Relaxed structures: AgTl2AsSe4

In AgTl2AsSe4, one Ag atom in 4 was replaced by Hg or Pb. All runs used one cell of 32 atoms, in which the atoms and the lattice relaxed.

AgTl2AsSe4 (P1), relaxed in r2SCAN (our DFT code):
32
Lattice="8.4371 3.3084 -4.9284 -0.997 -9.4356 -4.8009 -0.8739 0.773 -10.6005" pbc="T T T"
Tl 5.25 -3.066 -17.871
Ag 4 -6.017 -17.449
As 5.237 0.934 -15.46
As 0.52 -5.438 -15.396
Se 2.873 -5.075 -15.305
Se 6.003 -3.615 -14.617
Se -0.124 -6.973 -13.764
Se 4.593 -0.601 -13.827
Tl 1.53 -0.002 -13.006
Ag 0.28 -2.953 -12.584
Tl 3.328 -6.638 -12.539
Se 2.855 -3.436 -12.282
Se 7.572 2.936 -12.345
Ag 6.795 -3.218 -12.181
Tl 5.078 0.773 -10.754
Tl 0.361 -5.599 -10.691
Se -0.847 -2.012 -10.441
Tl 6.877 -5.863 -10.287
As -1.401 -9.01 -10.064
As 3.316 -2.638 -10.128
Se 5.668 -2.276 -10.037
Se 2.283 -0.551 -9.753
Se 4.081 -7.188 -9.285
Se 7.389 2.198 -8.559
Se 2.671 -4.174 -8.495
Tl -0.392 -3.575 -7.674
Ag 3.075 -0.154 -7.316
Se 5.651 -0.636 -7.013
Se 0.934 -7.008 -6.95
Tl 3.157 -2.799 -5.422
Se 1.948 0.788 -5.172
Se 0.361 -4.124 -4.421

AgTl2AsSe4 (P1), relaxed in r2SCAN+rVV10 (our DFT code):
32
Lattice="8.3184 3.2545 -4.8798 -0.9888 -9.3025 -4.7773 -0.8549 0.7366 -10.5006" pbc="T T T"
Tl 5.141 -3.087 -17.706
Ag 3.957 -5.966 -17.303
As 0.524 -5.391 -15.264
As 5.178 0.888 -15.316
Se 2.871 -4.997 -15.152
Se 5.895 -3.56 -14.502
Se 4.506 -0.653 -13.694
Se -0.148 -6.932 -13.643
Tl 1.476 -0.063 -12.878
Ag 0.292 -2.942 -12.474
Tl 3.242 -6.595 -12.43
Se 2.868 -3.428 -12.198
Se 7.521 2.85 -12.25
Ag 6.711 -3.195 -12.078
Tl 4.986 0.781 -10.675
Tl 0.332 -5.498 -10.624
Se -0.794 -1.973 -10.323
Tl 6.751 -5.751 -10.228
As -1.375 -8.898 -9.988
As 3.278 -2.62 -10.04
Se 5.625 -2.226 -9.927
Se 2.23 -0.536 -9.673
Se 3.996 -7.068 -9.226
Se 7.26 2.118 -8.469
Se 2.607 -4.161 -8.418
Tl -0.423 -3.571 -7.602
Ag 3.047 -0.171 -7.249
Se 5.622 -0.657 -6.974
Se 0.968 -6.936 -6.923
Tl 3.086 -2.727 -5.399
Se 1.96 0.798 -5.099
Se 0.331 -4.044 -4.397

AgTl2AsSe4 (P1), relaxed in HSE06 (our DFT code):
32
Lattice="8.5142 3.4068 -4.9812 -1.0322 -9.574 -4.8016 -0.8584 0.8109 -10.6639" pbc="T T T"
Tl 5.357 -2.974 -17.993
Ag 3.999 -6.058 -17.552
As 5.29 1.015 -15.571
As 0.517 -5.476 -15.482
Se 2.855 -5.129 -15.407
Se 6.064 -3.638 -14.72
Se 4.681 -0.505 -13.929
Se -0.092 -6.995 -13.839
Tl 1.616 0.109 -13.101
Ag 0.258 -2.974 -12.661
Tl 3.4 -6.625 -12.616
Se 7.611 3.063 -12.421
Se 2.838 -3.427 -12.332
Ag 6.815 -3.218 -12.265
Tl 5.165 0.763 -10.766
Tl 0.392 -5.727 -10.676
Se -0.886 -2.045 -10.515
Tl 6.949 -5.971 -10.281
As 3.333 -2.636 -10.195
As -1.44 -9.126 -10.105
Se 5.671 -2.289 -10.12
Se 2.323 -0.554 -9.828
Se 4.106 -7.288 -9.343
Se 2.723 -4.156 -8.552
Se 7.497 2.335 -8.642
Tl -0.341 -3.541 -7.724
Ag 3.074 -0.135 -7.374
Se 0.88 -7.078 -6.955
Se 5.654 -0.588 -7.044
Tl 3.208 -2.887 -5.389
Se 1.93 0.795 -5.228
Se 0.365 -4.205 -4.451

AgTl2AsSe4 (P1), relaxed in LDA (CP2K):
32
Lattice="8.1035 2.9644 -4.7115 -0.8337 -8.9807 -4.7307 -0.9418 0.6898 -10.3113" pbc="T T T"
Tl 4.98 -3.096 -17.322
Ag 3.966 -5.875 -16.913
As 0.51 -5.282 -14.943
As 4.978 0.691 -14.934
Se 2.885 -4.871 -14.804
Se 5.774 -3.542 -14.124
Se -0.317 -6.977 -13.455
Se 4.151 -1.004 -13.445
Tl 1.345 -0.088 -12.601
Tl 3.217 -6.427 -12.171
Ag 0.331 -2.867 -12.192
Se 2.873 -3.327 -12.022
Se 7.342 2.646 -12.012
Ag 6.671 -3.234 -11.753
Tl 0.299 -5.387 -10.633
Tl 4.767 0.585 -10.623
Tl 6.639 -5.754 -10.193
Se -0.75 -1.863 -10.083
As -1.254 -8.613 -9.793
As 3.215 -2.64 -9.783
Se 5.59 -2.23 -9.644
Se 2.139 -0.533 -9.403
Se 4.01 -6.873 -8.973
Se 2.388 -4.336 -8.294
Se 6.856 1.637 -8.285
Tl -0.418 -3.419 -7.45
Ag 3.036 -0.226 -7.032
Se 1.11 -6.658 -6.871
Se 5.578 -0.685 -6.861
Tl 3.004 -2.746 -5.472
Se 1.955 0.778 -4.923
Se 0.375 -3.865 -4.252

Hg substituting for Ag in AgTl2AsSe4 (P1), 1 in 4, relaxed in r2SCAN (our DFT code):
32
Lattice="8.4892 3.3594 -4.9915 -1.0138 -9.4672 -4.8059 -0.8278 0.7887 -10.6484" pbc="T T T"
Tl 5.309 -3.087 -17.985
Ag 4.052 -6.009 -17.583
As 0.531 -5.486 -15.476
As 5.356 0.985 -15.531
Se 2.942 -5.154 -15.406
As 7.044 -5.641 -15.058
Se 6.031 -3.533 -14.739
Se 4.712 -0.514 -13.865
Se -0.136 -6.972 -13.736
Tl 1.601 0.008 -13.11
Ag 0.268 -2.907 -12.674
Tl 3.39 -6.518 -12.604
Se 2.876 -3.411 -12.37
Se 7.642 2.938 -12.383
Ag 6.811 -3.174 -12.288
Tl 0.302 -5.542 -10.814
Tl 5.265 0.852 -10.781
Se -0.778 -1.99 -10.474
Tl 6.954 -5.807 -10.31
As 3.374 -2.639 -10.215
Se 5.722 -2.267 -10.112
Se 2.311 -0.531 -9.894
Se 4.102 -7.196 -9.363
Se 2.72 -4.142 -8.562
Se 7.447 2.334 -8.566
Tl -0.319 -3.662 -7.71
Hg 3.043 -0.094 -7.378
Se 0.87 -7.122 -7.034
Se 5.747 -0.648 -7.036
Tl 3.24 -2.957 -5.338
Se 1.954 0.876 -5.154
Se 0.389 -4.098 -4.479

Hg substituting for Ag in AgTl2AsSe4 (P1), 1 in 4, relaxed in PBEsol (our DFT code):
32
Lattice="8.1971 3.0644 -4.7968 -0.8681 -9.1351 -4.766 -0.9299 0.7284 -10.4492" pbc="T T T"
Tl 5.062 -3.09 -17.568
Ag 3.988 -5.922 -17.16
As 0.514 -5.39 -15.148
As 5.081 0.761 -15.118
Se 2.926 -4.953 -15.022
Se 5.813 -3.556 -14.314
Se -0.29 -7.055 -13.59
Se 4.248 -0.921 -13.614
Ag 0.295 -2.867 -12.38
Tl 3.315 -6.371 -12.315
Se 2.867 -3.309 -12.186
Se 7.407 2.736 -12.156
Ag 6.698 -3.227 -11.929
Tl 0.26 -5.404 -10.75
Tl 4.886 0.663 -10.731
Tl 6.711 -5.786 -10.252
Se -0.721 -1.87 -10.219
As -1.313 -8.729 -9.898
As 3.256 -2.676 -9.939
Se 5.637 -2.234 -9.797
Se 2.124 -0.559 -9.596
Se 4.03 -7.007 -9.079
Se 2.441 -4.354 -8.432
Se 6.998 1.797 -8.406
Tl -0.39 -3.483 -7.547
Hg 3.012 -0.194 -7.147
Se 1.047 -6.78 -6.972
Se 5.677 -0.65 -6.924
Tl 3.043 -2.883 -5.441
Se 1.96 0.874 -4.963
Se 0.373 -3.99 -4.307
Tl 2.316 -0.773 -2.337

Hg substituting for Ag in AgTl2AsSe4 (P1), 1 in 4, relaxed in HSE06 (our DFT code):
32
Lattice="8.6205 3.5937 -5.191 -1.1202 -9.5901 -4.7906 -0.7002 0.8766 -10.813" pbc="T T T"
Ag 4.116 -5.928 -17.878
As 0.598 -5.432 -15.669
Se 3.044 -5.181 -15.654
As 7.139 -5.46 -15.379
Se 6.196 -3.332 -15.095
Se 4.897 -0.209 -14.189
Se -0.079 -6.858 -13.81
Ag 0.238 -2.823 -12.933
Tl 3.473 -6.329 -12.803
Se 7.808 3.144 -12.65
Ag 6.799 -3.111 -12.567
Se 2.858 -3.238 -12.521
Tl 0.389 -5.595 -10.91
Tl 5.693 0.992 -10.811
Se -0.794 -2.1 -10.667
As 3.433 -2.522 -10.381
Tl 7.164 -5.785 -10.312
Se 5.768 -2.254 -10.346
Se 2.452 -0.39 -10.035
Se 4.114 -7.098 -9.532
Se 7.697 2.766 -8.801
Se 2.808 -3.994 -8.712
Tl -0.252 -3.75 -7.848
Tl 6.181 -3.702 -7.496
Hg 2.969 -0.047 -7.529
Se 5.654 -0.439 -7.207
Se 0.739 -7.168 -7.051
Tl 3.317 -3.069 -5.319
Se 2.017 0.884 -5.315
As 6.183 0.382 -5.064
Se 0.382 -4.065 -4.612
Tl 2.529 -0.628 -2.541

Hg substituting for Ag in AgTl2AsSe4 (P1), 1 in 4, relaxed in LDA (CP2K):
32
Lattice="8.1251 3.0044 -4.7604 -0.8493 -9.0136 -4.7456 -0.9044 0.6923 -10.3549" pbc="T T T"
Ag 4.002 -5.885 -17.023
As 0.543 -5.337 -15.007
As 5.048 0.719 -14.983
Se 2.952 -4.901 -14.891
Se 5.79 -3.502 -14.221
Se -0.314 -7.017 -13.472
Se 4.169 -0.985 -13.497
Ag 0.334 -2.861 -12.265
Tl 3.264 -6.338 -12.231
Se 2.893 -3.303 -12.088
Se 7.393 2.664 -12.067
Ag 6.674 -3.213 -11.84
Tl 0.27 -5.362 -10.707
Tl 4.84 0.608 -10.696
Tl 6.654 -5.733 -10.242
Se -0.685 -1.856 -10.118
As -1.268 -8.627 -9.815
As 3.248 -2.668 -9.834
Se 5.634 -2.213 -9.709
Se 2.134 -0.527 -9.525
Se 4.012 -6.866 -9.039
Se 2.369 -4.366 -8.335
Se 6.886 1.703 -8.323
Tl -0.408 -3.448 -7.492
Tl 5.922 -3.786 -7.078
Hg 3.007 -0.248 -7.071
Se 1.089 -6.686 -6.928
Se 5.668 -0.658 -6.892
Tl 3.017 -2.863 -5.462
Se 1.989 0.861 -4.899
Se 0.392 -3.885 -4.292
Tl 2.274 -0.776 -2.318

Pb substituting for Ag in AgTl2AsSe4 (P1), 1 in 4, relaxed in r2SCAN (our DFT code):
32
Lattice="8.5693 3.4016 -5.1718 -1.0811 -9.4812 -5.0058 -0.6864 0.6602 -10.8762" pbc="T T T"
Ag 4.042 -6.114 -18.163
As 0.706 -5.546 -15.924
Se 3.08 -5.494 -15.848
Tl 3.214 -2.382 -15.646
Se 6.233 -3.421 -15.264
Se -0.01 -6.948 -14.203
Se 4.884 -0.209 -13.938
Ag 0.274 -2.893 -13.152
Tl 3.346 -6.975 -12.92
Ag 6.924 -3.305 -12.776
Se 2.881 -3.602 -12.74
Se 7.772 3.001 -12.674
Tl 0.498 -5.497 -11.16
Se -0.66 -2.244 -10.841
Tl 5.64 0.705 -10.784
As 3.46 -2.615 -10.699
Tl 7.112 -5.885 -10.606
Se 5.817 -2.493 -10.607
As -1.377 -8.967 -10.389
Se 2.571 -0.437 -10.289
Se 4.194 -6.937 -9.804
Se 2.737 -3.97 -8.935
Se 7.672 2.498 -8.81
Tl -0.503 -3.758 -8.034
Tl 6.033 -3.775 -7.727
Pb 2.443 -1.242 -7.485
Se 5.276 -0.679 -7.306
Se 0.936 -7.004 -7.215
Se 2.037 0.895 -5.324
As 6.135 0.303 -5.089
Se 0.513 -4.035 -4.772
Tl 2.413 -0.634 -2.558

Pb substituting for Ag in AgTl2AsSe4 (P1), 1 in 4, relaxed in PBEsol (our DFT code):
32
Lattice="8.2429 3.2414 -5.0014 -0.9501 -9.2097 -4.807 -0.7376 0.7285 -10.5806" pbc="T T T"
Ag 4.006 -5.854 -17.54
As 0.628 -5.409 -15.386
Tl 2.868 -2.281 -15.303
Se 3.028 -5.245 -15.245
Se 5.929 -3.3 -14.694
Se -0.113 -6.996 -13.77
Se 4.666 -0.421 -13.616
Ag 0.425 -2.823 -12.62
Tl 3.202 -6.851 -12.498
Se 2.943 -3.559 -12.429
Se 7.55 2.951 -12.441
Ag 6.746 -3.138 -12.281
Tl 0.36 -5.313 -10.879
Tl 5.231 0.85 -10.715
Tl 6.672 -5.631 -10.472
Se -0.573 -1.847 -10.467
As 3.381 -2.498 -10.352
Se 5.753 -2.182 -10.128
As -1.248 -8.664 -10.028
Se 2.344 -0.324 -9.952
Se 3.962 -6.801 -9.376
Se 2.639 -3.921 -8.597
Se 7.298 2.174 -8.608
Tl -0.433 -3.531 -7.753
Tl 5.852 -3.743 -7.427
Pb 2.405 -1.157 -7.179
Se 5.288 -0.641 -7.132
Se 1.036 -6.855 -7.046
Se 2.085 1.041 -5.073
As 5.966 0.241 -4.927
Se 0.395 -3.988 -4.439
Tl 2.279 -0.696 -2.464

Pb substituting for Ag in AgTl2AsSe4 (P1), 1 in 4, relaxed in r2SCAN+rVV10 (our DFT code):
32
Lattice="8.4181 3.3414 -5.0927 -1.0673 -9.323 -4.9442 -0.6989 0.654 -10.7471" pbc="T T T"
Ag 3.918 -6.105 -17.944
As 0.664 -5.443 -15.728
Se 3.035 -5.363 -15.63
Tl 3.087 -2.282 -15.474
Se 6.086 -3.308 -15.083
Se -0.065 -6.871 -14.027
Se 4.728 -0.175 -13.727
Ag 0.322 -2.847 -12.963
Tl 3.195 -6.925 -12.783
Se 2.909 -3.583 -12.611
Ag 6.784 -3.28 -12.599
Se 7.666 2.936 -12.555
Tl 0.461 -5.375 -11.042
Se -0.641 -2.157 -10.675
Tl 5.525 0.727 -10.656
As 3.403 -2.57 -10.556
Tl 6.944 -5.74 -10.497
Se 5.753 -2.424 -10.413
As -1.364 -8.794 -10.277
Se 2.495 -0.389 -10.147
Se 4.069 -6.788 -9.721
Se 2.645 -3.936 -8.804
Se 7.485 2.465 -8.681
Tl -0.532 -3.731 -7.921
Tl 5.888 -3.815 -7.59
Pb 2.386 -1.23 -7.363
Se 0.963 -6.901 -7.158
Se 5.274 -0.701 -7.23
Se 2.044 0.923 -5.227
As 6.027 0.301 -5.036
Se 0.461 -3.936 -4.693
Tl 2.322 -0.658 -2.496

Pb substituting for Ag in AgTl2AsSe4 (P1), 1 in 4, relaxed in HSE06 (our DFT code):
32
Lattice="8.6996 3.6532 -5.4319 -1.1556 -9.6052 -4.974 -0.5125 0.7821 -11.0696" pbc="T T T"
Se 3.231 -5.326 -16.24
Tl 3.386 -2.322 -15.753
Se 6.448 -3.215 -15.661
Se 0.185 -6.775 -14.47
Se 5.163 0.405 -13.985
Ag 5.302 3.107 -13.455
Ag 0.043 -2.86 -13.416
Tl 3.553 -6.696 -13.265
Ag 6.995 -3.08 -13.143
Se 8.076 3.429 -13.078
Se 2.758 -3.449 -12.896
Tl 0.7 -5.506 -11.146
Se -0.761 -2.351 -11.049
Se 5.866 -2.585 -10.9
As 3.519 -2.549 -10.896
Tl 7.22 -5.915 -10.826
Tl 5.845 0.553 -10.793
As -1.296 -9.004 -10.494
Se 2.692 -0.374 -10.501
Se 4.266 -6.873 -10.048
Se 7.917 2.841 -9.24
Se 2.883 -3.835 -9.077
Tl -0.439 -3.555 -8.088
Tl 6.2 -3.595 -7.905
Pb 2.664 -1.042 -7.671
Se 5.468 -0.314 -7.648
Se 0.872 -6.97 -7.283
Se 2.174 0.994 -5.435
As 6.06 0.455 -5.283
As 1.392 -6.193 -5.142
Se 0.588 -3.998 -4.88
Tl 2.537 -0.455 -2.627

Pb substituting for Ag in AgTl2AsSe4 (P1), 1 in 4, relaxed in LDA (CP2K):
32
Lattice="8.138 3.1637 -4.9511 -0.913 -9.0661 -4.7668 -0.7378 0.7175 -10.4863" pbc="T T T"
Ag 3.99 -5.784 -17.368
As 0.616 -5.336 -15.229
Tl 2.78 -2.252 -15.211
Se 3.017 -5.161 -15.08
Se 5.863 -3.264 -14.552
Se -0.167 -6.954 -13.636
Se 4.568 -0.469 -13.509
Ag 0.458 -2.808 -12.472
Tl 3.17 -6.748 -12.398
Se 2.963 -3.529 -12.331
Se 7.479 2.866 -12.344
Ag 6.691 -3.106 -12.147
Tl 0.334 -5.27 -10.833
Tl 5.126 0.83 -10.675
Tl 6.578 -5.553 -10.446
Se -0.542 -1.774 -10.349
As 3.358 -2.477 -10.244
Se 5.728 -2.128 -9.99
As -1.197 -8.546 -9.929
Se 2.295 -0.301 -9.855
Se 3.93 -6.671 -9.294
Se 2.591 -3.896 -8.485
Se 7.151 2.045 -8.53
Tl -0.416 -3.479 -7.688
Tl 5.761 -3.716 -7.347
Pb 2.432 -1.121 -7.112
Se 5.273 -0.641 -7.096
Se 1.076 -6.752 -6.995
Se 2.112 1.029 -5.011
As 5.902 0.229 -4.878
Se 0.387 -3.894 -4.379
Tl 2.238 -0.706 -2.434
